Relaxed structures: Fe2P2O7

Films of Fe2P2O7 with (010) faces were cut to different thicknesses. Each has the bulk's composition, and bare surfaces. Indices refer to the conventional cell of the ordered crystal (C2/m). The in-plane lattice was held at the bulk's, and all atoms relaxed.

The (010) surface of Fe2P2O7 (C2/m), 8.0 Å film, spin-polarized, relaxed in r2SCAN (VASP):
22
Lattice="4.6814 -0.0249 0 -1.2392 6.3945 0 0 0 19.5911" pbc="T T F"
O 1.09 1.147 6.437
O 2.712 4.781 6.437
Fe 1.281 6.161 6.565
O -0.44 2.976 7.143
P 0.251 1.614 7.615
P 3.55 4.313 7.615
O 3.718 0.696 7.892
O 0.083 5.232 7.892
O 1.067 1.763 8.881
O 2.734 4.164 8.881
Fe 1.281 6.161 9.307
Fe 1.901 2.964 10.284
O 3.354 0.967 10.71
O 0.447 4.961 10.71
O 0.703 2.035 11.699
O 3.098 3.893 11.699
P 4.169 1.116 11.976
P -0.368 4.812 11.976
O -1.06 6.174 12.448
Fe 1.901 2.964 13.026
O 3.331 1.583 13.154
O 0.47 4.344 13.154

The (010) surface of Fe2P2O7 (C2/m), 8.0 Å film, spin-polarized, relaxed in PBEsol (Quantum ESPRESSO):
22
Lattice="4.7281 0.0044 0 -1.2115 6.3937 0 0 0 19.5911" pbc="T T F"
O 1.157 1.169 6.473
O 2.719 4.789 6.473
Fe 1.332 6.176 6.791
O -0.426 2.977 7.189
P 0.316 1.628 7.662
P 3.561 4.33 7.662
O 3.83 0.719 7.949
O 0.046 5.239 7.949
O 1.151 1.771 8.935
O 2.726 4.187 8.935
Fe 1.332 6.176 9.199
Fe 1.938 2.979 10.392
O 3.331 0.99 10.656
O 0.545 4.968 10.656
O 0.652 2.043 11.642
O 3.225 3.915 11.642
P 4.166 1.133 11.929
P -0.29 4.825 11.929
O -1.032 6.174 12.402
Fe 1.938 2.979 12.8
O 3.325 1.592 13.118
O 0.552 4.366 13.118

The (010) surface of Fe2P2O7 (C2/m), 12.0 Å film, spin-polarized, relaxed in r2SCAN (VASP):
33
Lattice="4.6814 -0.0249 0 -1.2392 6.3945 0 0 0 23.5749" pbc="T T F"
O 1.12 1.175 6.427
O 2.681 4.752 6.427
Fe 1.281 6.161 6.544
O -0.44 2.976 7.144
P 0.27 1.622 7.608
P 3.531 4.306 7.608
O 3.742 0.682 7.848
O 0.059 5.246 7.848
O 1.068 1.759 8.885
O 2.733 4.169 8.885
Fe 1.281 6.161 9.225
Fe 1.901 2.964 10.38
O 3.264 1.209 10.541
O 0.537 4.719 10.541
P 4.135 1.142 11.787
O 0.612 2.15 11.787
O 3.189 3.778 11.787
P -0.334 4.786 11.787
O -1.06 6.174 11.787
O 3.264 1.209 13.034
O 0.537 4.719 13.034
Fe 1.901 2.964 13.195
Fe 1.281 6.161 14.35
O 1.068 1.759 14.69
O 2.733 4.169 14.69
O 3.742 0.682 15.727
O 0.059 5.246 15.727
P 0.27 1.622 15.967
P 3.531 4.306 15.967
O -0.44 2.976 16.431
Fe 1.281 6.161 17.031
O 1.12 1.175 17.148
O 2.681 4.752 17.148

The (010) surface of Fe2P2O7 (C2/m), 12.0 Å film, spin-polarized, relaxed in PBEsol (Quantum ESPRESSO):
33
Lattice="4.7281 0.0044 0 -1.2115 6.3937 0 0 0 23.5749" pbc="T T F"
O 1.177 1.199 6.488
O 2.699 4.759 6.488
Fe 1.332 6.176 6.774
O -0.426 2.977 7.227
P 0.322 1.627 7.68
P 3.554 4.331 7.68
O 3.84 0.699 7.925
O 0.036 5.259 7.925
O 1.133 1.746 8.97
O 2.743 4.212 8.97
Fe 1.332 6.176 9.164
O 3.28 1.235 10.531
Fe 1.938 2.979 10.462
O 0.597 4.723 10.531
P 4.158 1.172 11.787
O 0.605 2.159 11.787
O 3.272 3.799 11.787
P -0.282 4.786 11.787
O -1.032 6.174 11.787
O 3.28 1.235 13.044
O 0.597 4.723 13.044
Fe 1.938 2.979 13.113
Fe 1.332 6.176 14.411
O 1.133 1.746 14.605
O 2.743 4.212 14.605
O 3.84 0.699 15.65
O 0.036 5.259 15.65
P 0.322 1.627 15.895
P 3.554 4.331 15.895
O -0.426 2.977 16.348
Fe 1.332 6.176 16.801
O 1.177 1.199 17.087
O 2.699 4.759 17.087
